Relaxed structures: InGa7Se8

Shear strain was applied to InGa7Se8 between [1-100] and [0001]. The strain is the decrease of the right angle between them, in hundredths of a radian. Only the atoms relaxed in the strained cells.

InGa7Se8 (P3m1), relaxed in r2SCAN+D3(BJ) (VASP):
{"group": "P3m1", "cell": {"a": 3.785, "c": 32.358}, "sites": [["Ga", "1a", 0, 0, 0.0434], ["Ga", "1a", 0, 0, 0.4625], ["Ga", "1a", 0, 0, 0.5375], ["Ga", "1c", "2/3", "1/3", 0.2152], ["Ga", "1c", "2/3", "1/3", 0.2904], ["Ga", "1c", "2/3", "1/3", 0.7086], ["Ga", "1c", "2/3", "1/3", 0.7836], ["In", "1a", 0, 0, 0.9628], ["Se", "1b", "1/3", "2/3", 0.1798], ["Se", "1b", "1/3", "2/3", 0.3257], ["Se", "1b", "1/3", "2/3", 0.6732], ["Se", "1b", "1/3", "2/3", 0.8189], ["Se", "1c", "2/3", "1/3", 0.0789], ["Se", "1c", "2/3", "1/3", 0.4271], ["Se", "1c", "2/3", "1/3", 0.5728], ["Se", "1c", "2/3", "1/3", 0.9197]]}

InGa7Se8 (P3m1), +1.2% shear strain between [1-100] and [0001], relaxed in r2SCAN+D3(BJ) (VASP):
{"group": "Cm", "cell": {"a": 6.555, "b": 3.785, "c": 32.351, "beta": 90.69}, "sites": [["Ga", "2a", 0.001, 0, 0.5374], ["Ga", "2a", 0.0013, 0, 0.0435], ["Ga", "2a", 0.3327, 0, 0.2151], ["Ga", "2a", 0.3331, 0, 0.7086], ["Ga", "2a", 0.3349, 0, 0.2903], ["Ga", "2a", 0.3354, 0, 0.7838], ["Ga", "2a", 0.4975, 0.5, 0.4623], ["In", "2a", 0.4974, 0.5, 0.9629], ["Se", "2a", 0.164, 0.5, 0.1798], ["Se", "2a", 0.1644, 0.5, 0.6733], ["Se", "2a", 0.1703, 0.5, 0.3256], ["Se", "2a", 0.1709, 0.5, 0.8191], ["Se", "2a", 0.3284, 0, 0.9197], ["Se", "2a", 0.329, 0, 0.4269], ["Se", "2a", 0.3364, 0, 0.5727], ["Se", "2a", 0.3366, 0, 0.079]]}

InGa7Se8 (P3m1), +1.2% shear strain between [1-100] and [0001], relaxed in PBE+D3(BJ) (VASP):
{"group": "Cm", "cell": {"a": 6.584, "b": 3.801, "c": 31.936, "beta": 90.69}, "sites": [["Ga", "2a", 0.001, 0, 0.044], ["Ga", "2a", 0.001, 0, 0.538], ["Ga", "2a", 0.3324, 0, 0.2145], ["Ga", "2a", 0.3325, 0, 0.7082], ["Ga", "2a", 0.3348, 0, 0.291], ["Ga", "2a", 0.3349, 0, 0.7848], ["Ga", "2a", 0.4984, 0.5, 0.4614], ["In", "2a", 0.4985, 0.5, 0.962], ["Se", "2a", 0.1637, 0.5, 0.1779], ["Se", "2a", 0.1638, 0.5, 0.6717], ["Se", "2a", 0.1702, 0.5, 0.3275], ["Se", "2a", 0.1703, 0.5, 0.8212], ["Se", "2a", 0.3294, 0, 0.9177], ["Se", "2a", 0.3298, 0, 0.4249], ["Se", "2a", 0.3363, 0, 0.5744], ["Se", "2a", 0.3363, 0, 0.0806]]}

InGa7Se8 (P3m1), +2.4% shear strain between [1-100] and [0001], relaxed in r2SCAN+D3(BJ) (VASP):
{"group": "Cm", "cell": {"a": 6.555, "b": 3.785, "c": 32.352, "beta": 91.38}, "sites": [["Ga", "2a", 0.0025, 0, 0.0434], ["Ga", "2a", 0.0025, 0, 0.5374], ["Ga", "2a", 0.3314, 0, 0.2149], ["Ga", "2a", 0.3316, 0, 0.7089], ["Ga", "2a", 0.3371, 0, 0.29], ["Ga", "2a", 0.3373, 0, 0.7841], ["Ga", "2a", 0.495, 0.5, 0.4623], ["In", "2a", 0.4962, 0.5, 0.9629], ["Se", "2a", 0.1608, 0.5, 0.1796], ["Se", "2a", 0.161, 0.5, 0.6736], ["Se", "2a", 0.1746, 0.5, 0.3253], ["Se", "2a", 0.1748, 0.5, 0.8194], ["Se", "2a", 0.3245, 0, 0.4269], ["Se", "2a", 0.3247, 0, 0.9197], ["Se", "2a", 0.3397, 0, 0.5727], ["Se", "2a", 0.3398, 0, 0.0789]]}

InGa7Se8 (P3m1), +2.4% shear strain between [1-100] and [0001], relaxed in PBE+D3(BJ) (VASP):
{"group": "Cm", "cell": {"a": 6.584, "b": 3.801, "c": 31.938, "beta": 91.38}, "sites": [["Ga", "2a", 0.0016, 0, 0.044], ["Ga", "2a", 0.002, 0, 0.5379], ["Ga", "2a", 0.3317, 0, 0.2145], ["Ga", "2a", 0.3322, 0, 0.7082], ["Ga", "2a", 0.3375, 0, 0.291], ["Ga", "2a", 0.338, 0, 0.7847], ["Ga", "2a", 0.4955, 0.5, 0.4614], ["In", "2a", 0.4954, 0.5, 0.9621], ["Se", "2a", 0.161, 0.5, 0.178], ["Se", "2a", 0.1615, 0.5, 0.6717], ["Se", "2a", 0.1749, 0.5, 0.3275], ["Se", "2a", 0.1754, 0.5, 0.8212], ["Se", "2a", 0.3238, 0, 0.9178], ["Se", "2a", 0.325, 0, 0.4249], ["Se", "2a", 0.3388, 0, 0.0807], ["Se", "2a", 0.3391, 0, 0.5744]]}

InGa7Se8 (P3m1), +3.6% shear strain between [1-100] and [0001], relaxed in r2SCAN+D3(BJ) (VASP):
{"group": "Cm", "cell": {"a": 6.556, "b": 3.785, "c": 32.355, "beta": 92.06}, "sites": [["Ga", "2a", 0.0018, 0, 0.5375], ["Ga", "2a", 0.3336, 0, 0.215], ["Ga", "2a", 0.3349, 0, 0.7086], ["Ga", "2a", 0.3437, 0, 0.2901], ["Ga", "2a", 0.3455, 0, 0.7837], ["Ga", "2a", 0.4922, 0.5, 0.4624], ["Ga", "2a", 0.4966, 0.5, 0.0436], ["In", "2a", 0.4856, 0.5, 0.963], ["Se", "2a", 0.1608, 0.5, 0.1796], ["Se", "2a", 0.1624, 0.5, 0.6733], ["Se", "2a", 0.1832, 0.5, 0.3254], ["Se", "2a", 0.185, 0.5, 0.8189], ["Se", "2a", 0.3116, 0, 0.9199], ["Se", "2a", 0.3195, 0, 0.4271], ["Se", "2a", 0.3359, 0, 0.0791], ["Se", "2a", 0.341, 0, 0.5728]]}

InGa7Se8 (P3m1), +3.6% shear strain between [1-100] and [0001], relaxed in PBE+D3(BJ) (VASP):
{"group": "Cm", "cell": {"a": 6.585, "b": 3.801, "c": 31.941, "beta": 92.06}, "sites": [["Ga", "2a", 0.002, 0, 0.044], ["Ga", "2a", 0.0024, 0, 0.538], ["Ga", "2a", 0.3314, 0, 0.2145], ["Ga", "2a", 0.3321, 0, 0.7082], ["Ga", "2a", 0.3402, 0, 0.291], ["Ga", "2a", 0.341, 0, 0.7847], ["Ga", "2a", 0.4925, 0.5, 0.4614], ["In", "2a", 0.4923, 0.5, 0.9621], ["Se", "2a", 0.1587, 0.5, 0.178], ["Se", "2a", 0.1594, 0.5, 0.6717], ["Se", "2a", 0.1797, 0.5, 0.3275], ["Se", "2a", 0.1806, 0.5, 0.8212], ["Se", "2a", 0.3183, 0, 0.9178], ["Se", "2a", 0.32, 0, 0.4249], ["Se", "2a", 0.3412, 0, 0.0807], ["Se", "2a", 0.3416, 0, 0.5744]]}
